Relaxed structures: Hf2ZrTiO8

One point defect at a time was put into Hf2ZrTiO8: Ti-on-Hf antisite (site 1 of 2); Ti-on-Hf antisite (site 2 of 2). The perfect cell has 36 atoms. Its lattice was held, and the atoms relaxed.

Hf2ZrTiO8 (Cm), relaxed in PBE (VASP):
{"group": "Cm", "cell": {"a": 11.144, "b": 3.974, "c": 7.912, "beta": 110.63}, "sites": [["Hf", "2a", 0.0065, 0, 0.5045], ["Hf", "2a", 0.2485, 0.5, 0.1269], ["O", "2a", 0.0457, 0.5, 0.0233], ["O", "2a", 0.0585, 0.5, 0.5283], ["O", "2a", 0.2028, 0, 0.1024], ["O", "2a", 0.211, 0, 0.6052], ["O", "2a", 0.2899, 0.5, 0.8881], ["O", "2a", 0.2943, 0.5, 0.4054], ["O", "2a", 0.4468, 0.5, 0.7199], ["O", "2a", 0.4498, 0.5, 0.2283], ["Ti", "2a", 0.2512, 0.5, 0.6226], ["Zr", "2a", 0.4951, 0.5, 0.9948]]}

A neutral Ti-on-Hf antisite (site 1 of 2) in Hf2ZrTiO8 (Cm), 36-atom cell, relaxed in PBE (VASP):
36
Lattice="2.8861 0 -7.3665 5.5716 -5.9604 0.0739 -5.5716 -5.9604 -0.0739" pbc="T T T"
Zr -2.618 -5.96 -7.431
Zr 2.888 -7.923 -7.35
Zr 2.888 -3.997 -7.35
O -0.593 -5.96 -6.662
O 4.887 -7.928 -6.523
O 4.887 -3.993 -6.523
O -2.843 -5.96 -5.372
O 2.673 -7.928 -5.308
O 2.673 -3.993 -5.308
Ti 4.572 -7.939 -4.558
Ti 4.572 -3.981 -4.558
O -0.598 -7.958 -4.493
Ti -1.024 -5.96 -4.506
O -0.598 -3.963 -4.493
O 4.993 -5.96 -4.396
O 0.893 -9.943 -3.907
O 0.876 -5.96 -3.889
O 0.893 -1.977 -3.907
Hf 1.388 -7.95 -3.725
Hf 1.388 -3.971 -3.725
Hf 7 -5.96 -3.629
O 3.459 -7.958 -2.961
O -2.061 -5.96 -2.988
O 3.459 -3.963 -2.961
O 1.207 -7.929 -1.678
O -4.261 -5.96 -1.727
O 1.207 -3.992 -1.678
Hf 3.157 -7.964 -0.9
Hf 3.157 -3.957 -0.9
O -2.02 -7.891 -0.801
Ti -2.444 -5.96 -0.844
O -2.02 -4.03 -0.801
O 3.624 -5.96 -0.731
O -0.455 -9.924 -0.189
O -0.541 -5.96 -0.187
O -0.455 -1.997 -0.189

A neutral Ti-on-Hf antisite (site 2 of 2) in Hf2ZrTiO8 (Cm), 36-atom cell, relaxed in PBE (VASP):
36
Lattice="2.8861 0 -7.3665 5.5716 -5.9604 0.0739 -5.5716 -5.9604 -0.0739" pbc="T T T"
Zr -2.662 -5.96 -7.381
Zr 2.919 -7.935 -7.328
Zr 2.919 -3.986 -7.328
O -0.727 -5.96 -6.615
O 4.908 -7.931 -6.506
O 4.908 -3.99 -6.506
O 2.689 -7.938 -5.294
O -2.993 -5.96 -5.305
O 2.689 -3.983 -5.294
Ti -1.047 -5.96 -4.573
O -0.59 -7.974 -4.492
Ti 4.607 -7.984 -4.547
O -0.59 -3.947 -4.492
Ti 4.607 -3.937 -4.547
O 5.069 -5.96 -4.374
O 0.914 -9.97 -3.896
O 0.865 -5.96 -3.915
O 0.914 -1.951 -3.896
Hf 1.407 -7.955 -3.718
Ti 6.851 -5.96 -3.674
Hf 1.407 -3.966 -3.718
O 3.473 -7.937 -2.959
O -2.037 -5.96 -3.022
O 3.473 -3.983 -2.959
O -4.381 -5.96 -1.856
O 1.221 -7.944 -1.674
O 1.221 -3.977 -1.674
Hf -2.447 -5.96 -1
Hf 3.17 -7.947 -0.899
Hf 3.17 -3.974 -0.899
O -1.979 -7.943 -0.781
O -1.979 -3.978 -0.781
O 3.599 -5.96 -0.709
O -0.442 -9.931 -0.175
O -0.472 -5.96 -0.185
O -0.442 -1.99 -0.175
